HfMoVS6 (P312)

HfMoVS6 was derived from HfZrVS6 (P312; itself made from HfS2 by substitution) by replacing Zr by Mo.

VASP relaxed the cell in r2SCAN+D3(BJ), with PBE PAW potentials (S, V_sv, Mo_sv, Hf_pv), a 500 eV cutoff, Gaussian smearing of 0.1 eV. A copy was also relaxed with rev-vdW-DF2 (VASP).

Computing times, on virtual CPUs of a shared Intel Xeon server
Method | k-points | One run
r2SCAN+D3(BJ) (VASP) | 6×6×6 | not given
r2SCAN+D3(BJ) (GPAW) | 6×6×6 | 3.8 min on 8 CPUs
rev-vdW-DF2 (VASP) | 6×6×6 | not given
r2SCAN+rVV10 (VASP) | 6×6×6 | not given
sX-LDA (VASP) | 3×3×3 | not given
PBEsol+DMFT (w2dynamics) | 6×6×6 | not given
One run is the wall time to compute the 9-atom cell from scratch, at fixed geometry with those k-points, plus any analysis of its bands, orbitals and charges, which differs between methods. DMFT's k-points and times are for primitive cells, which can have fewer atoms, and one run covers its bands and all the iterations of its loop.

r2SCAN+D3(BJ) tends to overstate a metal's moments. The formation energy's elemental references include the S8 molecule. The density of states is a broadened average over interpolated bands, and can be 20% or more from the value at the Fermi level itself. The spins were started parallel, and another order may lie lower.

{"space_group": "P312 (No. 149)", "abc_angstrom": [5.933, 5.933, 5.715], "angles": [90, 90, 120], "sites": [["S", "6l", 0.3464, 0.0041, 0.2518], ["V", "1e", 0.6667, 0.3333, 0], ["Mo", "1c", 0.3333, 0.6667, 0], ["Hf", "1a", 0, 0, 0]]}

Formation energy (eV/atom): r2SCAN+D3(BJ) gives −1.182, rev-vdW-DF2 gives −1.100
Spin moment per atom (μB): r2SCAN+D3(BJ) gives 0.33, rev-vdW-DF2 gives 0.05
Volume per atom (Å³): r2SCAN+D3(BJ) gives 19.36, rev-vdW-DF2 gives 18.52
Density of states at E_F (states/eV per atom): r2SCAN+D3(BJ) gives 0.52, rev-vdW-DF2 gives 0.63

It has no band gap in r2SCAN+D3(BJ), and the states at the Fermi level are mainly V d, Mo d and S p. The hybrid HSE06+D3(BJ) in the program VASP has no result, as it failed a test of convergence. Dynamical mean-field theory (PBEsol+DMFT in w2dynamics; U = 3.2 eV and J = 0.53 eV on Mo d; U = 4.9 eV and J = 0.64 eV on V d; a static U of 3 eV on S p) describes the paramagnet at 600 K. Such results depend on U and J, and some true Mott insulators stay metals. The paramagnet is a metal whose quasiparticles are damped, so its mass enhancement is rough. It has a mass enhancement of 1.7 and unscreened d moments of up to 1.0 μB.